Orthorhombic ReMn5Pt2 from first principles

The starting structure is that of Mn3Pt (P6_3/mmc), with 1/6 of the Mn replaced by Re in one ordered arrangement.

PBEsol: plane-wave DFT (VASP), gave the structure
MACE-MPA-0: machine-learned potential, relaxed for itself

Computing times, on virtual CPUs of a shared server
Method | k-points | Work | Runs | Total CPU time
PBEsol (VASP) | 10×9×9 | 5 cells of 8 atoms, relaxed | 34 | 5.5 h
SCAN (VASP) | 10×9×9 | 5 cells of 8 atoms, fixed geometry | 12 | 2.1 h
MACE-MPA-0 | n/a | 5 cells of 8 atoms, relaxed, some with phonons and elastic constants | 110 | 1.5 min
This crystal was computed as one of a series. A total includes any relaxation, mostly from another method's geometry, and further runs for band edges, spin states, other properties or references, whose cells and meshes can differ.

The properties listed below are for a state with no moment on Mn. The formation energy's elemental references include antiferromagnetic fcc Mn. The k-mesh alone can make changes of about 3% in the density of states, so its trend here is hardly resolved.

The crystal is orthorhombic (Amm2). Its primitive cell in fractional coordinates:
a, b, c = 4.074, 5.214, 5.214 Å; α, β, γ = 60.73°, 90°, 90°
Mn 0.5 0.849 0.849
Mn 0.5 0.8416 0.3058
Mn 0.5 0.3058 0.8416
Mn 0 0.148 0.6936
Mn 0 0.6936 0.148
Re 0 0.1561 0.1561
Pt 0 0.6657 0.6657
Pt 0.5 0.3403 0.3403

Property | PBEsol | MACE-MPA-0
Formation energy (eV/atom) | −0.213 | −0.164
Volume per atom (Å³) | 12.08 | 13.63
Bulk modulus (GPa) | n/a | 123

It has no band gap in PBEsol, and the states at the Fermi level are mainly Mn d.

At 0 K, MACE-MPA-0 finds no imaginary vibration in a supercell of 64 atoms.